Computed properties of Y4InZn (P4/mmm)

This crystal was derived from Y4AgZn (P4/mmm) by replacing Ag by Au, then replacing Au by In.

r2SCAN: meta-GGA DFT (our DFT code), gave the structure
HSE06: hybrid DFT (our DFT code), relaxed for itself
PBEsol: plane-wave DFT (our DFT code), relaxed for itself
SevenNet-0: machine-learned potential, relaxed for itself

Computing times, on virtual CPUs of a shared Intel Xeon server
Method | k-points | One run
r2SCAN (our DFT code) | 11×11×3 | 46 s on 1 CPU
PBEsol (our DFT code) | 11×11×3 | 38 s on 1 CPU
rSCAN (VASP) | 11×11×3 | not given
OFR2 (VASP) | 11×11×3 | not given
HSE06 (our DFT code) | 9×9×3 | 59 s on 4 CPUs
SevenNet-0 | n/a | under 1 s on 1 CPU
One run is the wall time to compute the 6-atom cell from scratch, at fixed geometry with those k-points, plus any analysis of its bands, orbitals and charges, which differs between methods.

HSE06 tends to make a metal's bands too wide and its moments too large, so a GGA is often nearer to measurement. The density of states is a broadened average over interpolated bands, and can be 20% or more from the value at the Fermi level itself.

Property | Method and value
Formation energy (eV/atom) | r2SCAN gives −0.333, HSE06 gives −0.328, PBEsol gives −0.294, SevenNet-0 gives −0.319
Volume per atom (Å³) | r2SCAN gives 27.81, HSE06 gives 28.05, PBEsol gives 26.41, SevenNet-0 gives 27.69
Bulk modulus (GPa) | HSE06 gives 52, PBEsol gives 54, SevenNet-0 gives 55
Density of states at E_F (states/eV per atom) | r2SCAN gives 1.12, HSE06 gives 0.80, PBEsol gives 1.17
Shear modulus (GPa) | HSE06 gives 33, PBEsol gives 30, SevenNet-0 gives 11
Debye temperature from elasticity (K) | HSE06 gives 272, PBEsol gives 258, SevenNet-0 gives 160
Highest phonon at Γ (cm⁻¹) | r2SCAN gives 143, HSE06 gives 144, PBEsol gives 150, SevenNet-0 gives 130

It has no band gap in r2SCAN, and the states at the Fermi level are mainly Y d. It has none in HSE06 either.

At 0 K, r2SCAN finds no imaginary vibration at the zone centre.

data_Y4InZn
_symmetry_space_group_name_H-M 'P4/mmm'
_symmetry_Int_Tables_number 123
_cell_length_a 3.579
_cell_length_b 3.579
_cell_length_c 13.026
_cell_angle_alpha 90
_cell_angle_beta 90
_cell_angle_gamma 90
loop_
_atom_site_label
_atom_site_fract_x
_atom_site_fract_y
_atom_site_fract_z
Zn1 0.5 0.5 0.5
Y1 0 0 0.3661
Y2 0.5 0.5 0.1592
In1 0 0 0